Relaxed structures: InSn3

In InSn3, one In atom in 8 was replaced by Ge or Pb. All runs used one cell of 32 atoms, in which the atoms and the lattice relaxed.

InSn3 (I4/mmm), relaxed in r2SCAN (our DFT code):
{"group": "I4/mmm", "cell": {"a": 4.981, "c": 8.709}, "sites": [["In", "2a", 0, 0, 0], ["Sn", "2b", 0, 0, 0.5], ["Sn", "4d", 0, 0.5, 0.25]]}

InSn3 (I4/mmm), relaxed in PBEsol (our DFT code):
{"group": "I4/mmm", "cell": {"a": 4.916, "c": 8.685}, "sites": [["In", "2a", 0, 0, 0], ["Sn", "2b", 0, 0, 0.5], ["Sn", "4d", 0, 0.5, 0.25]]}

InSn3 (I4/mmm), relaxed in GAM (VASP) (doubtful: it relaxed to a cell whose proportions differ from the given one's by over 8%):
{"group": "I4/mmm", "cell": {"a": 4.835, "c": 9.398}, "sites": [["In", "2a", 0, 0, 0], ["Sn", "2b", 0, 0, 0.5], ["Sn", "4d", 0, 0.5, 0.25]]}

InSn3 (I4/mmm), relaxed in r2SCAN+rVV10+SOC (our DFT code):
{"group": "I4/mmm", "cell": {"a": 4.958, "c": 8.621}, "sites": [["In", "2a", 0, 0, 0], ["Sn", "2b", 0, 0, 0.5], ["Sn", "4d", 0, 0.5, 0.25]]}

InSn3 (I4/mmm), relaxed in HSE06 (our DFT code):
{"group": "I4/mmm", "cell": {"a": 4.972, "c": 8.737}, "sites": [["In", "2a", 0, 0, 0], ["Sn", "2b", 0, 0, 0.5], ["Sn", "4d", 0, 0.5, 0.25]]}

Ge substituting for In in InSn3 (I4/mmm), 1 in 8, relaxed in r2SCAN (our DFT code):
{"group": "I4/mmm", "cell": {"a": 9.958, "c": 17.328}, "sites": [["Ge", "2a", 0, 0, 0], ["In", "2b", 0, 0, 0.5], ["In", "4c", 0, 0.5, 0], ["In", "8f", 0.25, 0.25, 0.25], ["Sn", "4d", 0, 0.5, 0.25], ["Sn", "4e", 0, 0, 0.2488], ["Sn", "8h", 0.2497, 0.2497, 0.5], ["Sn", "16n", 0, 0.2389, 0.1196], ["Sn", "16n", 0, 0.2505, 0.3726]]}

Ge substituting for In in InSn3 (I4/mmm), 1 in 8, relaxed in PBEsol (our DFT code):
{"group": "I4/mmm", "cell": {"a": 9.822, "c": 17.276}, "sites": [["Ge", "2a", 0, 0, 0], ["In", "2b", 0, 0, 0.5], ["In", "4c", 0, 0.5, 0], ["In", "8f", 0.25, 0.25, 0.25], ["Sn", "4d", 0, 0.5, 0.25], ["Sn", "4e", 0, 0, 0.2504], ["Sn", "8h", 0.2485, 0.2485, 0], ["Sn", "16n", 0, 0.2421, 0.1217], ["Sn", "16n", 0, 0.2509, 0.3742]]}

Ge substituting for In in InSn3 (I4/mmm), 1 in 8, relaxed in GAM (VASP):
{"group": "I4/mmm", "cell": {"a": 9.798, "c": 18.209}, "sites": [["Ge", "2a", 0, 0, 0], ["In", "2b", 0, 0, 0.5], ["In", "4c", 0, 0.5, 0], ["In", "8f", 0.25, 0.25, 0.25], ["Sn", "4d", 0, 0.5, 0.25], ["Sn", "4e", 0, 0, 0.2507], ["Sn", "8h", 0.2478, 0.2478, 0], ["Sn", "16n", 0, 0.2466, 0.1235], ["Sn", "16n", 0, 0.2507, 0.3755]]}

Ge substituting for In in InSn3 (I4/mmm), 1 in 8, relaxed in r2SCAN+rVV10+SOC (our DFT code):
{"group": "I4/mmm", "cell": {"a": 9.909, "c": 17.15}, "sites": [["Ge", "2a", 0, 0, 0], ["In", "2b", 0, 0, 0.5], ["In", "4c", 0, 0.5, 0], ["In", "8f", 0.25, 0.25, 0.25], ["Sn", "4d", 0, 0.5, 0.25], ["Sn", "4e", 0, 0, 0.2492], ["Sn", "8h", 0.2493, 0.2493, 0.5], ["Sn", "16n", 0, 0.2397, 0.12], ["Sn", "16n", 0, 0.2508, 0.373]]}

Ge substituting for In in InSn3 (I4/mmm), 1 in 8, relaxed in HSE06 (our DFT code):
{"group": "I4/mmm", "cell": {"a": 9.927, "c": 17.408}, "sites": [["Ge", "2a", 0, 0, 0], ["In", "2b", 0, 0, 0.5], ["In", "4c", 0, 0.5, 0], ["In", "8f", 0.25, 0.25, 0.25], ["Sn", "4d", 0, 0.5, 0.25], ["Sn", "4e", 0, 0, 0.2496], ["Sn", "8h", 0.2482, 0.2482, 0], ["Sn", "16n", 0, 0.2405, 0.121], ["Sn", "16n", 0, 0.2507, 0.3737]]}

Pb substituting for In in InSn3 (I4/mmm), 1 in 8, relaxed in r2SCAN (our DFT code):
{"group": "I4/mmm", "cell": {"a": 9.961, "c": 17.538}, "sites": [["In", "2b", 0, 0, 0.5], ["In", "4c", 0, 0.5, 0], ["In", "8f", 0.25, 0.25, 0.25], ["Pb", "2a", 0, 0, 0], ["Sn", "4d", 0, 0.5, 0.25], ["Sn", "4e", 0, 0, 0.2481], ["Sn", "8h", 0.25, 0.25, 0.5], ["Sn", "16n", 0, 0.2485, 0.3761], ["Sn", "16n", 0, 0.2574, 0.1275]]}

Pb substituting for In in InSn3 (I4/mmm), 1 in 8, relaxed in PBEsol (our DFT code):
{"group": "I4/mmm", "cell": {"a": 9.843, "c": 17.432}, "sites": [["In", "2b", 0, 0, 0.5], ["In", "4c", 0, 0.5, 0], ["In", "8f", 0.25, 0.25, 0.25], ["Pb", "2a", 0, 0, 0], ["Sn", "4d", 0, 0.5, 0.25], ["Sn", "4e", 0, 0, 0.2486], ["Sn", "8h", 0.2498, 0.2498, 0.5], ["Sn", "16n", 0, 0.2487, 0.3755], ["Sn", "16n", 0, 0.2548, 0.1268]]}

Pb substituting for In in InSn3 (I4/mmm), 1 in 8, relaxed in GAM (VASP):
{"group": "I4/mmm", "cell": {"a": 9.858, "c": 18.299}, "sites": [["In", "2b", 0, 0, 0.5], ["In", "4c", 0, 0.5, 0], ["In", "8f", 0.25, 0.25, 0.25], ["Pb", "2a", 0, 0, 0], ["Sn", "4d", 0, 0.5, 0.25], ["Sn", "4e", 0, 0, 0.2495], ["Sn", "8h", 0.2483, 0.2483, 0.5], ["Sn", "16n", 0, 0.2494, 0.3748], ["Sn", "16n", 0, 0.2537, 0.1264]]}

Pb substituting for In in InSn3 (I4/mmm), 1 in 8, relaxed in r2SCAN+rVV10+SOC (our DFT code):
{"group": "I4/mmm", "cell": {"a": 9.926, "c": 17.314}, "sites": [["In", "2b", 0, 0, 0.5], ["In", "4c", 0, 0.5, 0], ["In", "8f", 0.25, 0.25, 0.25], ["Pb", "2a", 0, 0, 0], ["Sn", "4d", 0, 0.5, 0.25], ["Sn", "4e", 0, 0, 0.2471], ["Sn", "8h", 0.25, 0.25, 0.5], ["Sn", "16n", 0, 0.2479, 0.3757], ["Sn", "16n", 0, 0.2572, 0.127]]}

Pb substituting for In in InSn3 (I4/mmm), 1 in 8, relaxed in HSE06 (our DFT code):
{"group": "I4/mmm", "cell": {"a": 9.941, "c": 17.587}, "sites": [["In", "2b", 0, 0, 0.5], ["In", "4c", 0, 0.5, 0], ["In", "8f", 0.25, 0.25, 0.25], ["Pb", "2a", 0, 0, 0], ["Sn", "4d", 0, 0.5, 0.25], ["Sn", "4e", 0, 0, 0.2488], ["Sn", "8h", 0.2499, 0.2499, 0.5], ["Sn", "16n", 0, 0.2489, 0.3758], ["Sn", "16n", 0, 0.2551, 0.1271]]}
